RuCu3Ni2 (P3m1)

This crystal was modelled from RuCo3Ni2 (P3m1; itself made from Co by substitution) by replacing Co by Cu.

Our DFT code relaxed the cell in r2SCAN, with our DFT code's soft PAW datasets, plane waves to 500 eV, Gaussian smearing of 0.1 eV. A copy was also relaxed with the hybrid HSE06 (our DFT code) and PBEsol (our DFT code).

Computing times, on virtual CPUs of a shared AMD EPYC server
Method | k-points | One run
r2SCAN (our DFT code) | 16×16×3 | 2.5 min on 1 CPU
PBEsol (our DFT code) | 16×16×3 | 87 s on 1 CPU
rMS-RPBEl (VASP) | 16×16×3 | not given
LAK (VASP) | 16×16×3 | not given
HSE06 (our DFT code) | 13×13×3 | 68 s on 12 CPUs
PBEsol+DMFT (w2dynamics) | 22×22×4 | not given
One run is the wall time to compute the 6-atom cell from scratch, at fixed geometry with those k-points, plus any analysis of its bands, orbitals and charges, which differs between methods. DMFT's k-points and times are for primitive cells, which can have fewer atoms, and one run covers its bands and all the iterations of its loop.

r2SCAN tends to overstate a metal's moments. HSE06 tends to make a metal's bands too wide and its moments too large, so a GGA is often nearer to measurement. The density of states is a broadened average over interpolated bands, and can be 20% or more from the value at the Fermi level itself. The spins were started parallel, and another order may lie lower.

Property | Method and value
Formation energy (eV/atom) | r2SCAN gives 0.157, PBEsol gives 0.157
Spin moment per atom (μB) | r2SCAN gives 0.34, HSE06 gives 0.51, PBEsol gives 0.17
Volume per atom (Å³) | r2SCAN gives 11.73, PBEsol gives 11.54
Bulk modulus (GPa) | PBEsol gives 209
Density of states at E_F (states/eV per atom) | r2SCAN gives 0.81, HSE06 gives 0.33, PBEsol gives 1.22
Shear modulus (GPa) | PBEsol gives 68

It has no band gap in r2SCAN, and the states at the Fermi level are mainly Ni d and Ru d. It has none in HSE06 either. Dynamical mean-field theory (PBEsol+DMFT in w2dynamics; U = 8.5 eV and J = 0.93 eV on Ni d; U = 4.7 eV and J = 0.62 eV on Ru d) describes the paramagnet at 600 K. Such results depend on U and J. The paramagnet is a Fermi liquid. It has a mass enhancement of 1.9 and no large unscreened d moment.

At 0 K, r2SCAN finds no imaginary vibration at the zone centre. In r2SCAN it is unstable against its elements.

The crystal is trigonal (P3m1). Its primitive cell in POSCAR format:
RuCu3Ni2
1.0
2.5503 0 0
-1.2752 2.2086 0
0 0 12.4912
Cu Ni Ru
3 2 1
Direct
0.6667 0.3333 0.2389
0.6667 0.3333 0.592
0.3333 0.6667 0.7574
0.3333 0.6667 0.075
0.6667 0.3333 0.9212
0.3333 0.6667 0.4154